RuNbN2 (I41/amd)

This crystal was modelled from TiNbN2 (I41/amd) by replacing Ti by Ru.

How was it computed?
The geometry is from PBEsol (VASP, 520 eV cutoff) under symmetry constraints. Values from the machine-learned potential MACE-MPA-0 follow a separate relaxation.

Computing times, on virtual CPUs of a shared server
Method | k-points | One run
PBEsol (VASP) | 11×11×11 | 3.1 min on 2 CPUs
r2SCAN (VASP) | 11×11×11 | 3.7 min on 6 CPUs
MACE-MPA-0 | n/a | under 1 s on 1 CPU
One run is the wall time to compute the 8-atom cell from scratch, at fixed geometry with those k-points, plus any analysis of its bands, orbitals and charges, which differs between methods.

A machine-learned potential finds that this structure, once disturbed, distorts and gains at least 58 meV per atom. The density of states is a broadened average over interpolated bands, and can be 20% or more from the value at the Fermi level itself.

What does the calculation predict?
Property | Method and value
Formation energy (eV/atom) | PBEsol gives −0.327, MACE-MPA-0 gives −0.252
Volume per atom (Å³) | PBEsol gives 10.08, MACE-MPA-0 gives 10.18
Density of states at E_F (states/eV per atom) | PBEsol gives 0.63

It has no band gap in PBEsol, and the states at the Fermi level are mainly Ru d and Nb d.

What is known of its stability?
At 0 K, MACE-MPA-0 finds it unstable, with imaginary vibration at the zone centre (down to 121i cm⁻¹).

Where are the atoms?
Tetragonal, I41/amd (No. 141, origin choice 1), with a = 4.319 Å, c = 8.644 Å
N 8e (0, 0, 0.246)
Ru 4a (0, 0, 0)
Nb 4b (0, 0, 1/2)